Relaxed structures: ZrN

The amount of B in ZrN was varied, by putting it in place of one N atom in cells of 32, 16 and 8 atoms. In each cell the atoms and the lattice relaxed.

B substituting for N in ZrN (Fm-3m), 6.25% B, relaxed in PBEsol (VASP):
{"group": "Im-3m", "cell": {"a": 9.145}, "sites": [["B", "2a", 0, 0, 0], ["N", "6b", 0, 0, 0.5], ["N", "24h", 0, 0.2516, 0.2516], ["Zr", "8c", 0.25, 0.25, 0.25], ["Zr", "12d", 0, 0.25, 0.5], ["Zr", "12e", 0, 0, 0.2511]]}

B substituting for N in ZrN (Fm-3m), 12.5% B, relaxed in PBEsol (VASP):
{"group": "Fm-3m", "cell": {"a": 9.183}, "sites": [["B", "4a", 0, 0, 0], ["N", "4b", 0, 0, 0.5], ["N", "24d", 0, 0.25, 0.25], ["Zr", "8c", 0.25, 0.25, 0.25], ["Zr", "24e", 0, 0, 0.2511]]}

B substituting for N in ZrN (Fm-3m), 25% B, relaxed in PBEsol (VASP):
{"group": "Pm-3m", "cell": {"a": 4.621}, "sites": [["B", "1a", 0, 0, 0], ["N", "3c", 0, 0.5, 0.5], ["Zr", "1b", 0.5, 0.5, 0.5], ["Zr", "3d", 0, 0, 0.5]]}
